Relaxed structures: Mg3Nb6O11

In Mg3Nb6O11, one Mg atom in 6 (6-fold site) was replaced by Y, Ba or Lu. All runs used one cell of 40 atoms, in which the atoms and the lattice relaxed.

Mg3Nb6O11 (P-3m1), relaxed in r2SCANh:
{"group": "P-3m1", "cell": {"a": 6.035, "c": 7.445}, "sites": [["Mg", "1a", 0, 0, 0], ["Mg", "2d", "1/3", "2/3", 0.0761], ["Nb", "6i", 0.1541, 0.3083, 0.6529], ["O", "2d", "1/3", "2/3", 0.8116], ["O", "3f", 0, 0.5, 0.5], ["O", "6i", 0.1559, 0.3117, 0.1734]]}

Y substituting for Mg (6-fold site) in Mg3Nb6O11 (P-3m1), 1 in 6, relaxed in r2SCAN:
{"group": "P-3m1", "cell": {"a": 6.058, "c": 15.216}, "sites": [["Mg", "1b", 0, 0, 0.5], ["Mg", "2d", "1/3", "2/3", 0.039], ["Mg", "2d", "1/3", "2/3", 0.5375], ["Nb", "6i", 0.154, 0.3081, 0.3298], ["Nb", "6i", 0.1553, 0.3105, 0.8191], ["O", "2d", "1/3", "2/3", 0.4073], ["O", "2d", "1/3", "2/3", 0.905], ["O", "6i", 0.002, 0.501, 0.7454], ["O", "6i", 0.1559, 0.3117, 0.5847], ["O", "6i", 0.1616, 0.3233, 0.0941], ["Y", "1a", 0, 0, 0]]}

Y substituting for Mg (6-fold site) in Mg3Nb6O11 (P-3m1), 1 in 6, relaxed in PBEsol:
{"group": "P-3m1", "cell": {"a": 6.025, "c": 15.196}, "sites": [["Mg", "1b", 0, 0, 0.5], ["Mg", "2d", "1/3", "2/3", 0.0388], ["Mg", "2d", "1/3", "2/3", 0.5377], ["Nb", "6i", 0.1548, 0.3096, 0.3294], ["Nb", "6i", 0.156, 0.312, 0.8194], ["O", "2d", "1/3", "2/3", 0.4074], ["O", "2d", "1/3", "2/3", 0.9053], ["O", "6i", 0.0019, 0.5009, 0.7457], ["O", "6i", 0.1557, 0.3115, 0.5855], ["O", "6i", 0.1612, 0.3225, 0.0945], ["Y", "1a", 0, 0, 0]]}

Y substituting for Mg (6-fold site) in Mg3Nb6O11 (P-3m1), 1 in 6, relaxed in r2SCAN+D3(BJ)-ATM:
{"group": "P-3m1", "cell": {"a": 6.045, "c": 15.185}, "sites": [["Mg", "1b", 0, 0, 0.5], ["Mg", "2d", "1/3", "2/3", 0.0388], ["Mg", "2d", "1/3", "2/3", 0.5374], ["Nb", "6i", 0.1541, 0.3082, 0.33], ["Nb", "6i", 0.1553, 0.3106, 0.8192], ["O", "2d", "1/3", "2/3", 0.4075], ["O", "2d", "1/3", "2/3", 0.9051], ["O", "6i", 0.002, 0.501, 0.7454], ["O", "6i", 0.156, 0.3121, 0.5845], ["O", "6i", 0.1619, 0.3239, 0.094], ["Y", "1a", 0, 0, 0]]}

Ba substituting for Mg (6-fold site) in Mg3Nb6O11 (P-3m1), 1 in 6, relaxed in r2SCAN:
{"group": "P-3m1", "cell": {"a": 6.044, "c": 15.694}, "sites": [["Ba", "1a", 0, 0, 0], ["Mg", "1b", 0, 0, 0.5], ["Mg", "2d", "1/3", "2/3", 0.0521], ["Mg", "2d", "1/3", "2/3", 0.5368], ["Nb", "6i", 0.1545, 0.309, 0.3349], ["Nb", "6i", 0.1558, 0.3116, 0.8114], ["O", "2d", "1/3", "2/3", 0.4109], ["O", "2d", "1/3", "2/3", 0.9067], ["O", "6i", 0.0047, 0.5023, 0.7363], ["O", "6i", 0.1557, 0.3114, 0.5825], ["O", "6i", 0.1673, 0.3346, 0.1137]]}

Ba substituting for Mg (6-fold site) in Mg3Nb6O11 (P-3m1), 1 in 6, relaxed in PBEsol:
{"group": "P-3m1", "cell": {"a": 6.004, "c": 15.683}, "sites": [["Ba", "1a", 0, 0, 0], ["Mg", "1b", 0, 0, 0.5], ["Mg", "2d", "1/3", "2/3", 0.0499], ["Mg", "2d", "1/3", "2/3", 0.5367], ["Nb", "6i", 0.1551, 0.3103, 0.3344], ["Nb", "6i", 0.157, 0.314, 0.8119], ["O", "2d", "1/3", "2/3", 0.4109], ["O", "2d", "1/3", "2/3", 0.9081], ["O", "6i", 0.0037, 0.5018, 0.7368], ["O", "6i", 0.1558, 0.3115, 0.5833], ["O", "6i", 0.1666, 0.3333, 0.1136]]}

Ba substituting for Mg (6-fold site) in Mg3Nb6O11 (P-3m1), 1 in 6, relaxed in r2SCAN+D3(BJ)-ATM:
{"group": "P-3m1", "cell": {"a": 6.03, "c": 15.653}, "sites": [["Ba", "1a", 0, 0, 0], ["Mg", "1b", 0, 0, 0.5], ["Mg", "2d", "1/3", "2/3", 0.0507], ["Mg", "2d", "1/3", "2/3", 0.5367], ["Nb", "6i", 0.1545, 0.3091, 0.3349], ["Nb", "6i", 0.1559, 0.3117, 0.8117], ["O", "2d", "1/3", "2/3", 0.411], ["O", "2d", "1/3", "2/3", 0.9079], ["O", "6i", 0.0048, 0.5024, 0.7363], ["O", "6i", 0.1559, 0.3118, 0.5823], ["O", "6i", 0.1678, 0.3356, 0.1135]]}

Ba substituting for Mg (6-fold site) in Mg3Nb6O11 (P-3m1), 1 in 6, relaxed in r2SCANh:
{"group": "P-3m1", "cell": {"a": 6.033, "c": 15.654}, "sites": [["Ba", "1a", 0, 0, 0], ["Mg", "1b", 0, 0, 0.5], ["Mg", "2d", "1/3", "2/3", 0.0533], ["Mg", "2d", "1/3", "2/3", 0.5366], ["Nb", "6i", 0.1542, 0.3085, 0.335], ["Nb", "6i", 0.1554, 0.3109, 0.811], ["O", "2d", "1/3", "2/3", 0.4106], ["O", "2d", "1/3", "2/3", 0.9048], ["O", "6i", 0.0047, 0.5024, 0.7361], ["O", "6i", 0.1557, 0.3113, 0.5824], ["O", "6i", 0.1671, 0.3342, 0.1139]]}

Lu substituting for Mg (6-fold site) in Mg3Nb6O11 (P-3m1), 1 in 6, relaxed in r2SCAN:
{"group": "P-3m1", "cell": {"a": 6.057, "c": 15.145}, "sites": [["Lu", "1a", 0, 0, 0], ["Mg", "1b", 0, 0, 0.5], ["Mg", "2d", "1/3", "2/3", 0.0378], ["Mg", "2d", "1/3", "2/3", 0.5377], ["Nb", "6i", 0.1541, 0.3081, 0.329], ["Nb", "6i", 0.1551, 0.3101, 0.8206], ["O", "2d", "1/3", "2/3", 0.4069], ["O", "2d", "1/3", "2/3", 0.9046], ["O", "6i", 0.0019, 0.501, 0.7466], ["O", "6i", 0.1559, 0.3117, 0.5851], ["O", "6i", 0.1606, 0.3211, 0.0913]]}

Lu substituting for Mg (6-fold site) in Mg3Nb6O11 (P-3m1), 1 in 6, relaxed in PBEsol:
{"group": "P-3m1", "cell": {"a": 6.027, "c": 15.121}, "sites": [["Lu", "1a", 0, 0, 0], ["Mg", "1b", 0, 0, 0.5], ["Mg", "2d", "1/3", "2/3", 0.038], ["Mg", "2d", "1/3", "2/3", 0.5379], ["Nb", "6i", 0.1548, 0.3096, 0.3286], ["Nb", "6i", 0.1558, 0.3115, 0.8208], ["O", "2d", "1/3", "2/3", 0.407], ["O", "2d", "1/3", "2/3", 0.905], ["O", "6i", 0.0015, 0.5008, 0.747], ["O", "6i", 0.1557, 0.3114, 0.5859], ["O", "6i", 0.1602, 0.3205, 0.0919]]}

Lu substituting for Mg (6-fold site) in Mg3Nb6O11 (P-3m1), 1 in 6, relaxed in r2SCAN+D3(BJ)-ATM:
{"group": "P-3m1", "cell": {"a": 6.045, "c": 15.113}, "sites": [["Lu", "1a", 0, 0, 0], ["Mg", "1b", 0, 0, 0.5], ["Mg", "2d", "1/3", "2/3", 0.0377], ["Mg", "2d", "1/3", "2/3", 0.5376], ["Nb", "6i", 0.1541, 0.3082, 0.3291], ["Nb", "6i", 0.1551, 0.3102, 0.8206], ["O", "2d", "1/3", "2/3", 0.4071], ["O", "2d", "1/3", "2/3", 0.9047], ["O", "6i", 0.0018, 0.5009, 0.7466], ["O", "6i", 0.156, 0.3121, 0.5849], ["O", "6i", 0.1608, 0.3217, 0.0912]]}
